Relaxed structures: MgZnSn2O6

Biaxial strain was applied to MgZnSn2O6 in the (11-20) plane. Positive strain is tensile. The atoms and the rest of the lattice relaxed, so that the only stress is the imposed one.

MgZnSn2O6 (R3), +1% biaxial strain in the (11-20) plane, relaxed in PBE (VASP):
10
Lattice="4.1809 -2.8662 2.6677 0.4727 -5.7189 0.0151 4.1741 -2.8527 -2.6426" pbc="T T T"
O 3.571 -4.844 -1.883
O 6.367 -5.672 -1.02
O 3.768 -7.668 -0.793
Sn 7.524 -9.737 0.031
Mg 5.671 -7.355 0.018
Zn 3.235 -4.181 0.03
Sn 1.322 -1.727 0.006
O 5.065 -3.698 0.854
O 2.4 -5.755 1.086
O 5.216 -6.552 1.871

MgZnSn2O6 (R3), +2% biaxial strain in the (11-20) plane, relaxed in PBE (VASP):
10
Lattice="4.2268 -2.9036 2.665 0.4774 -5.7755 0.0357 4.211 -2.872 -2.6059" pbc="T T T"
O 3.611 -4.888 -1.838
O 6.436 -5.724 -0.987
O 3.797 -7.734 -0.759
Mg 5.721 -7.431 0.044
Sn 1.335 -1.756 0.015
Sn 7.598 -9.821 0.074
Zn 3.278 -4.224 0.069
O 5.122 -3.74 0.873
O 2.423 -5.821 1.104
O 5.256 -6.616 1.879

MgZnSn2O6 (R3), +3% biaxial strain in the (11-20) plane, relaxed in PBE (VASP):
10
Lattice="4.2745 -2.9454 2.6718 0.4821 -5.8322 0.0665 4.246 -2.8869 -2.5624" pbc="T T T"
O 3.651 -4.926 -1.778
O 6.506 -5.775 -0.946
O 3.826 -7.793 -0.713
Sn 1.349 -1.788 0.027
Sn 7.671 -9.904 0.139
Mg 5.766 -7.505 0.084
Zn 3.326 -4.274 0.124
O 5.179 -3.786 0.906
O 2.445 -5.889 1.138
O 5.293 -6.683 1.9

MgZnSn2O6 (R3), +3% biaxial strain in the (11-20) plane, other dimensions held, relaxed in PBE (VASP):
10
Lattice="4.2603 -2.9161 2.6752 0.4821 -5.8321 0 4.2603 -2.9161 -2.6752" pbc="T T T"
O 3.66 -4.952 -1.915
O 6.49 -5.759 -1.038
O 3.826 -7.804 -0.832
Sn 7.662 -9.907 -0.007
Mg 5.765 -7.486 -0.007
Zn 3.353 -4.321 0.02
Sn 1.362 -1.787 0
O 5.17 -3.772 0.851
O 2.442 -5.876 1.069
O 5.283 -6.658 1.859
